Relaxed structures: SiGe

One point defect at a time was put into SiGe: Si vacancy; Li interstitial. The perfect cell has 54 atoms. Its lattice was held, and the atoms relaxed.

A neutral Si vacancy in SiGe (F-43m), 54-atom cell, spin-polarized, relaxed in PBEsol (GPAW):
{"group": "F-43m", "cell": {"a": 16.671}, "sites": [["Ge", "4c", 0.25, 0.25, 0.25], ["Ge", "16e", 0.0759, 0.0759, 0.9241], ["Ge", "16e", 0.0831, 0.0831, 0.5831], ["Ge", "24g", 0.0836, 0.25, 0.75], ["Ge", "48h", 0.0835, 0.0835, 0.2496], ["Si", "16e", 0.1666, 0.1666, 0.6666], ["Si", "16e", 0.1667, 0.1667, 0.3333], ["Si", "24f", 0, 0, 0.3328], ["Si", "48h", 0.0004, 0.1645, 0.8355]]}
